Crystal record: CuCoZnGa (F-43m)

This crystal was modelled from IrCoZnGa (F-43m) by replacing Ir by Cu.

Method
Structure relaxed by r2SCAN in our DFT code. Relaxed separately: the hybrid HSE06 (our DFT code) and PBEsol (our DFT code).

Computing times, on virtual CPUs of a shared AMD EPYC server
Method | k-points | One run
r2SCAN (our DFT code) | 11×11×11 | 56 s on 1 CPU
r2SCAN (GPAW) | 11×11×11 | not given
PBEsol (our DFT code) | 11×11×11 | 41 s on 1 CPU
MS-PBEl (VASP) | 11×11×11 | not given
HSE03 (our DFT code) | 9×9×9 | 44 s on 8 CPUs
HSE06 (our DFT code) | 9×9×9 | 39 s on 8 CPUs
PBEsol+DMFT (w2dynamics) | 18×18×18 | not given
One run is the wall time to compute the 4-atom cell from scratch, at fixed geometry with those k-points, plus any analysis of its bands, orbitals and charges, which differs between methods. DMFT's k-points and times are for primitive cells, which can have fewer atoms, and one run covers its bands and all the iterations of its loop.

r2SCAN tends to overstate a metal's moments. HSE06 tends to make a metal's bands too wide and its moments too large, so a GGA is often nearer to measurement. The density of states is a broadened average over interpolated bands, and can be 20% or more from the value at the Fermi level itself. Bulk CuCoZnGa was computed with parallel spins. At its relaxed geometry under PBEsol, one antiparallel start ends within 15 meV per magnetic atom, so the true order is left open. That test may not hold for r2SCAN, which finds much larger moments.

Properties
Property | Method and value
Formation energy (eV/atom) | r2SCAN gives −0.080, HSE06 gives −0.189, PBEsol gives −0.124
Spin moment per atom (μB) | r2SCAN gives 0.36, HSE06 gives 0.42, PBEsol gives 0.09
Volume per atom (Å³) | r2SCAN gives 12.40, HSE06 gives 13.12, PBEsol gives 11.96
Bulk modulus (GPa) | PBEsol gives 162
Density of states at E_F (states/eV per atom) | r2SCAN gives 0.24, HSE06 gives 0.19, PBEsol gives 0.59
Shear modulus (GPa) | PBEsol gives 42

It has no band gap in r2SCAN. It has none in HSE03 or HSE06 either. RPA@PBEsol in the program VASP has no result, as its orbitals don't keep the cell's spin state. Dynamical mean-field theory (PBEsol+DMFT in w2dynamics; U = 7.3 eV and J = 0.88 eV on Co d) describes the paramagnet at 600 K. Such results depend on U and J. The paramagnet is a Fermi liquid. It has a mass enhancement of 1.6 and no large unscreened d moment.

Stability
At 0 K, PBEsol finds no imaginary vibration at the zone centre.

Structure
The crystal is cubic (F-43m). Its primitive cell in POSCAR format:
CuCoZnGa
1.0
0 2.9164 2.9164
2.9164 0 2.9164
2.9164 2.9164 0
Co Zn Ga Cu
1 1 1 1
Direct
0 0 0
0.75 0.75 0.75
0.25 0.25 0.25
0.5 0.5 0.5